Ag2CdGeTe3Se (Cm)

Ag2CdGeTe3Se was built from Ag2CdGeTe4 (I-42m) by replacing 25% of the Te by Se in an ordered pattern.

How was it computed?
r2SCAN: meta-GGA DFT (our DFT code), gave the structure
HSE06: hybrid DFT (VASP), at the r2SCAN geometry
PBEsol: plane-wave DFT (our DFT code), relaxed for itself

Computing times, on virtual CPUs of a shared AMD EPYC server
Method | k-points | One run
r2SCAN (our DFT code) | 6×6×6 | 4.4 min on 1 CPU
PBEsol (our DFT code) | 6×6×6 | 3.1 min on 1 CPU
MS0 (VASP) | 6×6×6 | not given
r2SCAN+SOC (our DFT code) | 6×6×6 | 4 min on 4 CPUs
HSE06 (VASP) | 3×3×3 | not given
PBE0 (our DFT code) | 3×3×3 | 85 s on 2 CPUs
One run is the wall time to compute the 8-atom cell from scratch, at fixed geometry with those k-points, plus any analysis of its bands, orbitals and charges, which differs between methods. Semilocal runs correct the energies, forces and stresses of PBE0 (our DFT code) for a coarse k-mesh, and a single run's time leaves them out.

Spin-orbit coupling is left out of the properties listed below, though the crystal holds Te.

Where are the atoms?
data_Ag2CdGeTe3Se
_symmetry_space_group_name_H-M 'Cm'
_symmetry_Int_Tables_number 8
_cell_length_a 8.779
_cell_length_b 8.893
_cell_length_c 7.628
_cell_angle_alpha 90
_cell_angle_beta 124.43
_cell_angle_gamma 90
loop_
_atom_site_label
_atom_site_fract_x
_atom_site_fract_y
_atom_site_fract_z
Ge1 0.4913 0 0.0072
Ag1 0.0026 0.2647 0.4885
Cd1 0.005 0 0.0092
Se1 0.3819 0 0.2345
Te1 0.3813 0.2335 0.7557
Te2 0.8541 0 0.2605

What is known of its stability?
At 0 K, r2SCAN finds no imaginary vibration at the zone centre. Its r2SCAN energy of mixing from Ag2CdGeTe4 and Ag2CdGeSe4 in the I-42m structure is +6 meV/atom.

What does the calculation predict?
Property | Method and value
Band gap (eV) | r2SCAN gives 0.14, HSE06 gives 0.56, PBEsol gives 0.00
Formation energy (eV/atom) | r2SCAN gives −0.243, PBEsol gives −0.140
Volume per atom (Å³) | r2SCAN gives 30.70, PBEsol gives 29.73
Bulk modulus (GPa) | PBEsol gives 47
Shear modulus (GPa) | PBEsol gives 14
Debye temperature from elasticity (K) | PBEsol gives 166

The r2SCAN gap is so narrow that the bands may be crossed or inverted. PBE0 typically makes a semiconductor's gap 0.5 eV too wide. The hybrid PBE0 in our DFT code disagrees on the band gap, giving 1.15 eV.